PdAu4 (I4/m)

This crystal was modelled from PdCu4 (I4/m) by replacing Cu by Au.

How was it computed?
Structure relaxed by r2SCAN in the program VASP. Relaxed separately: the machine-learned potential PET-OMAD-S.

Computing times, on virtual CPUs of a shared Intel Xeon server
Method | k-points | One run
r2SCAN (VASP) | 12×12×12 | not given
r2SCAN (GPAW) | 12×12×12 | 5.3 min on 8 CPUs
rMS-RPBEl (VASP) | 12×12×12 | not given
PET-OMAD-S | n/a | under 1 s on 1 CPU
One run is the wall time to compute the 5-atom cell from scratch, at fixed geometry with those k-points, plus any analysis of its bands, orbitals and charges, which differs between methods.

The density of states is a broadened average over interpolated bands, and can be 20% or more from the value at the Fermi level itself.

Where are the atoms?
Tetragonal, I4/m (No. 87), with a = 6.455 Å, c = 4.078 Å
Au 8h (0.202, 0.399, 0)
Pd 2a (0, 0, 0)

What does the calculation predict?
Property | Method and value
Formation energy (eV/atom) | r2SCAN gives −0.079, PET-OMAD-S gives −0.067
Volume per atom (Å³) | r2SCAN gives 16.99, PET-OMAD-S gives 16.38
Bulk modulus (GPa) | PET-OMAD-S gives 172
Density of states within 0.4 eV of E_F (states/eV per atom) | r2SCAN gives 0.30

It has no band gap in r2SCAN, and the states at the Fermi level are mainly Au d and Pd d.

What is known of its stability?
At 0 K, PET-OMAD-S finds no imaginary vibration in a supercell of 40 atoms.